Crystal record: Mg3Cd2S2Te3 (Cm)

This crystal was modelled from Cd5S2Te3 (Imm2; itself made from CdTe by substitution) by replacing 60% of the Cd by Zn in an ordered pattern, then replacing Zn by Mg.

Method
r2SCAN: meta-GGA DFT (VASP), gave the structure
HSE06: hybrid DFT (VASP), at the r2SCAN geometry
PBEsol: plane-wave DFT (VASP), relaxed for itself

Computing times, on virtual CPUs of a shared Intel Xeon server
Method | k-points | One run
r2SCAN (VASP) | 6×5×6 | not given
r2SCAN (GPAW) | 6×5×6 | 9.2 min on 8 CPUs
PBEsol (VASP) | 6×5×6 | not given
SCAN (VASP) | 6×5×6 | not given
MGGAC (VASP) | 6×5×6 | not given
HSE06 (VASP) | 4×3×4 | not given
One run is the wall time to compute the 10-atom cell from scratch, at fixed geometry with those k-points, plus any analysis of its bands, orbitals and charges, which differs between methods.

Spin-orbit coupling is left out of the properties listed below, though the crystal holds Te. The formation energy's elemental references include the S8 molecule.

Structure
data_Mg3Cd2S2Te3
_symmetry_space_group_name_H-M 'Cm'
_symmetry_Int_Tables_number 8
_cell_length_a 22.968
_cell_length_b 4.386
_cell_length_c 6.097
_cell_angle_alpha 90
_cell_angle_beta 105.22
_cell_angle_gamma 90
loop_
_atom_site_label
_atom_site_fract_x
_atom_site_fract_y
_atom_site_fract_z
S1 0.2063 0 0.9466
S2 0.7938 0 0.5581
Mg1 0.888 0 0.8602
Cd1 0.1091 0 0.083
Cd2 0.2906 0 0.3229
Mg2 0.5004 0 0.4747
Mg3 0.7112 0 0.7488
Te1 0.3921 0 0.1398
Te2 0.6105 0 0.3714
Te3 0.9979 0 0.7447

Properties
Method | Band gap (eV) | Formation energy (eV/atom) | Volume per atom (Å³) | Harmonic-mean electron mass (m_e)
r2SCAN | 1.73 | −0.993 | 29.63 | 0.199
HSE06 | 2.07 | n/a | n/a | n/a
PBEsol | 1.16 | −0.781 | 29.13 | 0.156

In r2SCAN the gap is nearly direct; the valence edge is mainly Te p; the conduction edge is mainly Cd s, Te s and S s.

Stability
At 0 K, the machine-learned potential PET-OMAD-S+D3(BJ) finds no imaginary vibration in a supercell of 80 atoms.